Crystal record: Nb3Mo3SiGe (R3)

Nb3Mo3SiGe was derived from Nb3Mo3SnGe (R3) by replacing Sn by Si.

r2SCAN: meta-GGA DFT, gave the structure
HISS: hybrid DFT, relaxed for itself
PBEsol: plane-wave DFT, relaxed for itself
PET-OMAD-S: machine-learned potential, relaxed for itself

Computing times, on virtual CPUs of a shared AMD EPYC server
Method | k-points | One run
r2SCAN | 8×8×8 | 1.7 min on 1 CPU
PBEsol | 8×8×8 | 56 s on 1 CPU
r2SCAN+rVV10 | 8×8×8 | 67 s on 1 CPU
HISS | 7×7×7 | 94 s on 6 CPUs
PET-OMAD-S | n/a | under 1 s on 1 CPU
One run is the wall time to compute the 8-atom cell from scratch, at fixed geometry with those k-points, plus any analysis of its bands, orbitals and charges, which differs between methods.

HISS tends to make a metal's bands too wide and its moments too large, so a GGA is often nearer to measurement. HISS is a doubly range-separated hybrid on PBE, with exact exchange only at middle range. The density of states is a broadened average over interpolated bands, and can be 20% or more from the value at the Fermi level itself.

Property | r2SCAN | HISS | PBEsol | PET-OMAD-S
Formation energy (eV/atom) | −0.386 | n/a | −0.406 | −0.353
Volume per atom (Å³) | 15.71 | 15.41 | 15.42 | 15.46
Bulk modulus (GPa) | 223 | n/a | 228 | 198
Density of states at E_F (states/eV per atom) | 0.36 | 0.25 | 0.38 | n/a
Shear modulus (GPa) | 120 | n/a | 121 | 97
Debye temperature from elasticity (K) | 489 | n/a | 488 | 439
Highest phonon at Γ (cm⁻¹) | n/a | n/a | 310 | 297

It has no band gap in r2SCAN, and the states at the Fermi level are mainly Mo d and Nb d. It has none in HISS either.

At 0 K, PBEsol finds no imaginary vibration at the zone centre.

The crystal is trigonal (R3). Its primitive cell in POSCAR format:
Nb3Mo3SiGe
1.0
3.5401 2.0439 2.8958
-3.5401 2.0439 2.8958
0 -4.0878 2.8958
Ge Nb Mo Si
1 3 3 1
Direct
0.2476 0.2476 0.2476
0.9972 0.7464 0.2499
0.2499 0.9972 0.7464
0.7464 0.2499 0.9972
0.2494 0.5002 0.747
0.747 0.2494 0.5002
0.5002 0.747 0.2494
0.7486 0.7486 0.7486